Relaxed structures: Ni4Cd3Ge3

Hydrostatic pressure was applied to Ni4Cd3Ge3. The atoms and the lattice relaxed at each pressure.

Ni4Cd3Ge3 (P2/m), at 5 GPa, relaxed in PBEsol (VASP):
{"group": "P2/m", "cell": {"a": 5.044, "b": 3.991, "c": 7.338, "beta": 90.05}, "sites": [["Cd", "1a", 0, 0, 0], ["Cd", "2n", 0.3441, 0.5, 0.8461], ["Ge", "1f", 0, 0.5, 0.5], ["Ge", "2m", 0.3657, 0, 0.3364], ["Ni", "2m", 0.1448, 0, 0.6402], ["Ni", "2n", 0.1594, 0.5, 0.2117]]}

Ni4Cd3Ge3 (P2/m), at 10 GPa, relaxed in PBEsol (VASP):
{"group": "P2/m", "cell": {"a": 4.998, "b": 3.95, "c": 7.248, "beta": 90.03}, "sites": [["Cd", "1a", 0, 0, 0], ["Cd", "2n", 0.3443, 0.5, 0.8462], ["Ge", "1f", 0, 0.5, 0.5], ["Ge", "2m", 0.3663, 0, 0.3363], ["Ni", "2m", 0.1455, 0, 0.641], ["Ni", "2n", 0.1596, 0.5, 0.2102]]}

Ni4Cd3Ge3 (P2/m), at 15 GPa, relaxed in PBEsol (VASP):
{"group": "P2/m", "cell": {"a": 4.958, "b": 3.914, "c": 7.174, "beta": 90.02}, "sites": [["Cd", "1a", 0, 0, 0], ["Cd", "2n", 0.3445, 0.5, 0.8462], ["Ge", "1f", 0, 0.5, 0.5], ["Ge", "2m", 0.3667, 0, 0.3362], ["Ni", "2m", 0.1459, 0, 0.6416], ["Ni", "2n", 0.1598, 0.5, 0.209]]}

Ni4Cd3Ge3 (P2/m), at 20 GPa, relaxed in PBEsol (VASP):
{"group": "P2/m", "cell": {"a": 4.923, "b": 3.881, "c": 7.111, "beta": 90.02}, "sites": [["Cd", "1a", 0, 0, 0], ["Cd", "2n", 0.3447, 0.5, 0.8463], ["Ge", "1f", 0, 0.5, 0.5], ["Ge", "2m", 0.3672, 0, 0.3362], ["Ni", "2m", 0.1462, 0, 0.6421], ["Ni", "2n", 0.16, 0.5, 0.2082]]}
